Crystal record: PbCrF6 (R-3m)

This crystal was built from BaRhF6 (R-3m) by replacing Ba by Pb, then replacing Rh by Cr.

Method
VASP relaxed the cell in r2SCAN, with PBE PAW potentials (F, Cr, Pb_d), a 520 eV cutoff, Gaussian smearing of 0.1 eV. A copy was also relaxed with PBEsol (VASP).

Computing times, on virtual CPUs of a shared Intel Xeon server
Method | k-points | One run
r2SCAN (VASP) | 8×8×8 | not given
r2SCAN (GPAW) | 8×8×8 | 4.1 min on 8 CPUs
PBEsol (VASP) | 8×8×8 | not given
r2SCAN+rVV10 (VASP) | 8×8×8 | not given
HSEsol (VASP) | 4×4×4 | not given
HSE06 (VASP) | 4×4×4 | not given
One run is the wall time to compute the 8-atom cell from scratch, at fixed geometry with those k-points, plus any analysis of its bands, orbitals and charges, which differs between methods.

A machine-learned potential finds that this structure, once disturbed, distorts and gains at least 13 meV per atom. r2SCAN often misses the gap of magnetic compounds like this one. The density of states is a broadened average over interpolated bands, and can be 20% or more from the value at the Fermi level itself. Bulk PbCrF6 was computed with parallel spins. At its relaxed geometry under PBEsol, one antiparallel start ends about 55 meV per magnetic atom higher, and no other order was tried.

Structure
The crystal is trigonal (R-3m). Its primitive cell in extended XYZ format, in Å:
8
Lattice="3.5782 2.0659 2.2993 -3.5782 2.0659 2.2993 0 -4.1317 2.2993" pbc="T T T"
F 1.268 -0.732 4.55
F -1.268 0.732 2.348
F 0 1.465 4.55
F 0 -1.465 2.348
F -1.268 -0.732 4.55
F 1.268 0.732 2.348
Cr 0 0 3.449
Pb 0 0 0

Properties
Property | Method and value
Formation energy (eV/atom) | r2SCAN gives −2.676, PBEsol gives −2.435
Spin moment per atom (μB) | r2SCAN gives 0.25, PBEsol gives 0.25
Volume per atom (Å³) | r2SCAN gives 12.75, PBEsol gives 12.63
Density of states at E_F (states/eV per atom) | r2SCAN gives 0.65, PBEsol gives 0.78

It has no band gap in r2SCAN, and the states at the Fermi level are mainly Cr d and F p. LDA+U in the program GPAW disagrees on the band gap, giving 1.85 eV. BEEF-vdW in the program VASP disagrees on the volume per atom, giving 13.90 Å³. PBEsol+DMFT in the program w2dynamics has no result, as its self-consistent loop didn't settle.

Stability
At 0 K, the machine-learned potential SevenNet-0 finds it unstable, with imaginary vibration at the zone centre (down to 62i cm⁻¹).